Relaxed structures: Pt3AgCu4

In Pt3AgCu4, every Pt atom was replaced by Co or Ir. Each began in the structure of Pt3AgCu4, and the atoms and the lattice relaxed within its symmetry.

Pt3AgCu4 (Pmm2), relaxed in PBEsol (our DFT code):
{"group": "Pmm2", "cell": {"a": 2.703, "b": 7.485, "c": 5.346}, "sites": [["Ag", "1b", 0, 0.5, 0.9803], ["Cu", "1a", 0, 0, 0.5073], ["Cu", "1b", 0, 0.5, 0.4965], ["Cu", "2h", 0.5, 0.2444, 0.745], ["Pt", "1a", 0, 0, 0.9899], ["Pt", "2h", 0.5, 0.2477, 0.268]]}

Pt3AgCu4 (Pmm2), relaxed in SG4 (VASP):
{"group": "Pmm2", "cell": {"a": 2.699, "b": 7.502, "c": 5.339}, "sites": [["Ag", "1b", 0, 0.5, 0.9811], ["Cu", "1a", 0, 0, 0.5072], ["Cu", "1b", 0, 0.5, 0.496], ["Cu", "2h", 0.5, 0.2445, 0.7453], ["Pt", "1a", 0, 0, 0.991], ["Pt", "2h", 0.5, 0.2476, 0.2671]]}

Ir3AgCu4 (Pmm2), relaxed in SG4 (VASP):
{"group": "Pmm2", "cell": {"a": 2.671, "b": 7.553, "c": 5.251}, "sites": [["Ag", "1b", 0, 0.5, 0.9785], ["Cu", "1a", 0, 0, 0.523], ["Cu", "1b", 0, 0.5, 0.4837], ["Cu", "2h", 0.5, 0.2441, 0.7427], ["Ir", "1a", 0, 0, 0.014], ["Ir", "2h", 0.5, 0.2403, 0.2577]]}

Co3AgCu4 (Pmm2), held on the lattice of Pt3AgCu4, spin-polarized, relaxed in PBEsol (our DFT code):
{"group": "Pmm2", "cell": {"a": 2.703, "b": 7.485, "c": 5.346}, "sites": [["Ag", "1b", 0, 0.5, 0.9998], ["Co", "1a", 0, 0, 0.03], ["Co", "2h", 0.5, 0.2241, 0.2427], ["Cu", "1a", 0, 0, 0.5068], ["Cu", "1b", 0, 0.5, 0.4941], ["Cu", "2h", 0.5, 0.2347, 0.7419]]}
